Relaxed structures: AlBN2

Hydrostatic pressure was applied to AlBN2. The atoms and the lattice relaxed at each pressure.

AlBN2 (R3m), relaxed in r2SCAN (VASP):
{"group": "R3m", "cell": {"a": 2.848, "c": 27.897}, "sites": [["Al", "3a", 0, 0, 0.0043], ["Al", "3a", 0, 0, 0.2449], ["B", "3a", 0, 0, 0.4976], ["B", "3a", 0, 0, 0.7569], ["N", "3a", 0, 0, 0.0715], ["N", "3a", 0, 0, 0.3111], ["N", "3a", 0, 0, 0.552], ["N", "3a", 0, 0, 0.8117]]}

AlBN2 (R3m), relaxed in SCAN (VASP):
{"group": "R3m", "cell": {"a": 2.844, "c": 27.864}, "sites": [["Al", "3a", 0, 0, 0.7552], ["Al", "3a", 0, 0, 0.9957], ["B", "3a", 0, 0, 0.243], ["B", "3a", 0, 0, 0.5024], ["N", "3a", 0, 0, 0.1882], ["N", "3a", 0, 0, 0.448], ["N", "3a", 0, 0, 0.689], ["N", "3a", 0, 0, 0.9284]]}

AlBN2 (R3m), at 5 GPa, relaxed in r2SCAN (VASP):
{"group": "R3m", "cell": {"a": 2.829, "c": 27.759}, "sites": [["Al", "3a", 0, 0, 0.0044], ["Al", "3a", 0, 0, 0.2449], ["B", "3a", 0, 0, 0.4975], ["B", "3a", 0, 0, 0.7568], ["N", "3a", 0, 0, 0.0716], ["N", "3a", 0, 0, 0.3111], ["N", "3a", 0, 0, 0.552], ["N", "3a", 0, 0, 0.8117]]}

AlBN2 (R3m), at 5 GPa, relaxed in PBEsol (VASP):
{"group": "R3m", "cell": {"a": 2.823, "c": 27.833}, "sites": [["Al", "3a", 0, 0, 0.7551], ["Al", "3a", 0, 0, 0.9952], ["B", "3a", 0, 0, 0.2431], ["B", "3a", 0, 0, 0.5029], ["N", "3a", 0, 0, 0.1883], ["N", "3a", 0, 0, 0.4485], ["N", "3a", 0, 0, 0.689], ["N", "3a", 0, 0, 0.928]]}

AlBN2 (R3m), at 5 GPa, relaxed in SCAN (VASP):
{"group": "R3m", "cell": {"a": 2.825, "c": 27.724}, "sites": [["Al", "3a", 0, 0, 0.0044], ["Al", "3a", 0, 0, 0.2448], ["B", "3a", 0, 0, 0.4975], ["B", "3a", 0, 0, 0.7569], ["N", "3a", 0, 0, 0.0716], ["N", "3a", 0, 0, 0.311], ["N", "3a", 0, 0, 0.552], ["N", "3a", 0, 0, 0.8117]]}

AlBN2 (R3m), at 10 GPa, relaxed in r2SCAN (VASP):
{"group": "R3m", "cell": {"a": 2.811, "c": 27.63}, "sites": [["Al", "3a", 0, 0, 0.0045], ["Al", "3a", 0, 0, 0.245], ["B", "3a", 0, 0, 0.4973], ["B", "3a", 0, 0, 0.7568], ["N", "3a", 0, 0, 0.0716], ["N", "3a", 0, 0, 0.3111], ["N", "3a", 0, 0, 0.5519], ["N", "3a", 0, 0, 0.8117]]}

AlBN2 (R3m), at 10 GPa, relaxed in PBEsol (VASP):
{"group": "R3m", "cell": {"a": 2.805, "c": 27.701}, "sites": [["Al", "3a", 0, 0, 0.0049], ["Al", "3a", 0, 0, 0.245], ["B", "3a", 0, 0, 0.4971], ["B", "3a", 0, 0, 0.7568], ["N", "3a", 0, 0, 0.0721], ["N", "3a", 0, 0, 0.311], ["N", "3a", 0, 0, 0.5514], ["N", "3a", 0, 0, 0.8117]]}

AlBN2 (R3m), at 10 GPa, relaxed in SCAN (VASP):
{"group": "R3m", "cell": {"a": 2.808, "c": 27.595}, "sites": [["Al", "3a", 0, 0, 0.0045], ["Al", "3a", 0, 0, 0.2449], ["B", "3a", 0, 0, 0.4974], ["B", "3a", 0, 0, 0.7568], ["N", "3a", 0, 0, 0.0717], ["N", "3a", 0, 0, 0.311], ["N", "3a", 0, 0, 0.5519], ["N", "3a", 0, 0, 0.8117]]}

AlBN2 (R3m), at 15 GPa, relaxed in r2SCAN (VASP):
{"group": "R3m", "cell": {"a": 2.794, "c": 27.509}, "sites": [["Al", "3a", 0, 0, 0.0046], ["Al", "3a", 0, 0, 0.2451], ["B", "3a", 0, 0, 0.4973], ["B", "3a", 0, 0, 0.7567], ["N", "3a", 0, 0, 0.0717], ["N", "3a", 0, 0, 0.3111], ["N", "3a", 0, 0, 0.5519], ["N", "3a", 0, 0, 0.8117]]}

AlBN2 (R3m), at 15 GPa, relaxed in PBEsol (VASP):
{"group": "R3m", "cell": {"a": 2.788, "c": 27.578}, "sites": [["Al", "3a", 0, 0, 0.005], ["Al", "3a", 0, 0, 0.2451], ["B", "3a", 0, 0, 0.497], ["B", "3a", 0, 0, 0.7568], ["N", "3a", 0, 0, 0.0721], ["N", "3a", 0, 0, 0.311], ["N", "3a", 0, 0, 0.5514], ["N", "3a", 0, 0, 0.8117]]}

AlBN2 (R3m), at 15 GPa, relaxed in SCAN (VASP):
{"group": "R3m", "cell": {"a": 2.791, "c": 27.48}, "sites": [["Al", "3a", 0, 0, 0.7551], ["Al", "3a", 0, 0, 0.9956], ["B", "3a", 0, 0, 0.2431], ["B", "3a", 0, 0, 0.5025], ["N", "3a", 0, 0, 0.1881], ["N", "3a", 0, 0, 0.4481], ["N", "3a", 0, 0, 0.6891], ["N", "3a", 0, 0, 0.9284]]}

AlBN2 (R3m), at 20 GPa, relaxed in r2SCAN (VASP):
{"group": "R3m", "cell": {"a": 2.779, "c": 27.396}, "sites": [["Al", "3a", 0, 0, 0.0047], ["Al", "3a", 0, 0, 0.2452], ["B", "3a", 0, 0, 0.4972], ["B", "3a", 0, 0, 0.7566], ["N", "3a", 0, 0, 0.0717], ["N", "3a", 0, 0, 0.3111], ["N", "3a", 0, 0, 0.5518], ["N", "3a", 0, 0, 0.8117]]}

AlBN2 (R3m), at 20 GPa, relaxed in PBEsol (VASP):
{"group": "R3m", "cell": {"a": 2.772, "c": 27.462}, "sites": [["Al", "3a", 0, 0, 0.0051], ["Al", "3a", 0, 0, 0.2452], ["B", "3a", 0, 0, 0.4969], ["B", "3a", 0, 0, 0.7567], ["N", "3a", 0, 0, 0.0721], ["N", "3a", 0, 0, 0.311], ["N", "3a", 0, 0, 0.5513], ["N", "3a", 0, 0, 0.8117]]}

AlBN2 (R3m), at 20 GPa, relaxed in SCAN (VASP):
{"group": "R3m", "cell": {"a": 2.776, "c": 27.368}, "sites": [["Al", "3a", 0, 0, 0.755], ["Al", "3a", 0, 0, 0.9955], ["B", "3a", 0, 0, 0.2432], ["B", "3a", 0, 0, 0.5026], ["N", "3a", 0, 0, 0.1881], ["N", "3a", 0, 0, 0.4481], ["N", "3a", 0, 0, 0.6891], ["N", "3a", 0, 0, 0.9283]]}
